Relaxed structures: Tl2PdCl3Br

A uniaxial stress strained Tl2PdCl3Br along [001]. Positive strain is tensile. Indices refer to the conventional cell of the ordered crystal (Amm2). The atoms and the rest of the lattice relaxed, so that the only stress is the imposed one.

Tl2PdCl3Br (Amm2), -1.6% uniaxial strain along [001], relaxed in r2SCAN:
{"group": "Amm2", "cell": {"a": 4.258, "b": 10.498, "c": 9.899}, "sites": [["Br", "2b", 0.5, 0, 0.4968], ["Cl", "2b", 0.5, 0, 0.0144], ["Cl", "4e", 0.5, 0.2206, 0.2496], ["Pd", "2b", 0.5, 0, 0.25], ["Tl", "4d", 0, 0.2418, 0.9992]]}

Tl2PdCl3Br (Amm2), -1.6% uniaxial strain along [001], relaxed in PBEsol:
{"group": "Amm2", "cell": {"a": 4.198, "b": 10.285, "c": 9.759}, "sites": [["Br", "2b", 0.5, 0, 0.4974], ["Cl", "2b", 0.5, 0, 0.0138], ["Cl", "4e", 0.5, 0.2226, 0.2496], ["Pd", "2b", 0.5, 0, 0.2498], ["Tl", "4d", 0, 0.2427, 0.9993]]}

Tl2PdCl3Br (Amm2), -0.8% uniaxial strain along [001], relaxed in r2SCAN:
{"group": "Amm2", "cell": {"a": 4.245, "b": 10.478, "c": 9.979}, "sites": [["Br", "2b", 0.5, 0, 0.4949], ["Cl", "2b", 0.5, 0, 0.0163], ["Cl", "4e", 0.5, 0.2211, 0.2496], ["Pd", "2b", 0.5, 0, 0.25], ["Tl", "4d", 0, 0.2418, 0.9992]]}

Tl2PdCl3Br (Amm2), -0.8% uniaxial strain along [001], relaxed in PBEsol:
{"group": "Amm2", "cell": {"a": 4.185, "b": 10.267, "c": 9.838}, "sites": [["Br", "2b", 0.5, 0, 0.4955], ["Cl", "2b", 0.5, 0, 0.0157], ["Cl", "4e", 0.5, 0.2231, 0.2495], ["Pd", "2b", 0.5, 0, 0.2498], ["Tl", "4d", 0, 0.2427, 0.9994]]}

Tl2PdCl3Br (Amm2), +0.8% uniaxial strain along [001], relaxed in r2SCAN:
{"group": "Amm2", "cell": {"a": 4.221, "b": 10.439, "c": 10.14}, "sites": [["Br", "2b", 0.5, 0, 0.4911], ["Cl", "2b", 0.5, 0, 0.0199], ["Cl", "4e", 0.5, 0.222, 0.2495], ["Pd", "2b", 0.5, 0, 0.25], ["Tl", "4d", 0, 0.2418, 0.9994]]}

Tl2PdCl3Br (Amm2), +0.8% uniaxial strain along [001], relaxed in PBEsol:
{"group": "Amm2", "cell": {"a": 4.16, "b": 10.234, "c": 9.997}, "sites": [["Br", "2b", 0.5, 0, 0.4917], ["Cl", "2b", 0.5, 0, 0.0194], ["Cl", "4e", 0.5, 0.2239, 0.2495], ["Pd", "2b", 0.5, 0, 0.2498], ["Tl", "4d", 0, 0.2426, 0.9995]]}

Tl2PdCl3Br (Amm2), +1.6% uniaxial strain along [001], relaxed in r2SCAN:
{"group": "Amm2", "cell": {"a": 4.21, "b": 10.421, "c": 10.221}, "sites": [["Br", "2b", 0.5, 0, 0.4892], ["Cl", "2b", 0.5, 0, 0.0217], ["Cl", "4e", 0.5, 0.2225, 0.2495], ["Pd", "2b", 0.5, 0, 0.25], ["Tl", "4d", 0, 0.2418, 0.9994]]}

Tl2PdCl3Br (Amm2), +1.6% uniaxial strain along [001], relaxed in PBEsol:
{"group": "Amm2", "cell": {"a": 4.149, "b": 10.219, "c": 10.076}, "sites": [["Br", "2b", 0.5, 0, 0.4898], ["Cl", "2b", 0.5, 0, 0.0211], ["Cl", "4e", 0.5, 0.2243, 0.2495], ["Pd", "2b", 0.5, 0, 0.2498], ["Tl", "4d", 0, 0.2426, 0.9996]]}

Tl2PdCl3Br (Amm2), +1.6% uniaxial strain along [001], other dimensions held, relaxed in r2SCAN:
{"group": "Amm2", "cell": {"a": 4.233, "b": 10.459, "c": 10.221}, "sites": [["Br", "2b", 0.5, 0, 0.4892], ["Cl", "2b", 0.5, 0, 0.0216], ["Cl", "4e", 0.5, 0.2217, 0.2495], ["Pd", "2b", 0.5, 0, 0.2499], ["Tl", "4d", 0, 0.2419, 0.9996]]}

Tl2PdCl3Br (Amm2), +1.6% uniaxial strain along [001], other dimensions held, relaxed in PBEsol:
{"group": "Amm2", "cell": {"a": 4.172, "b": 10.25, "c": 10.076}, "sites": [["Br", "2b", 0.5, 0, 0.4898], ["Cl", "2b", 0.5, 0, 0.021], ["Cl", "4e", 0.5, 0.2236, 0.2495], ["Pd", "2b", 0.5, 0, 0.2497], ["Tl", "4d", 0, 0.2427, 0.9997]]}
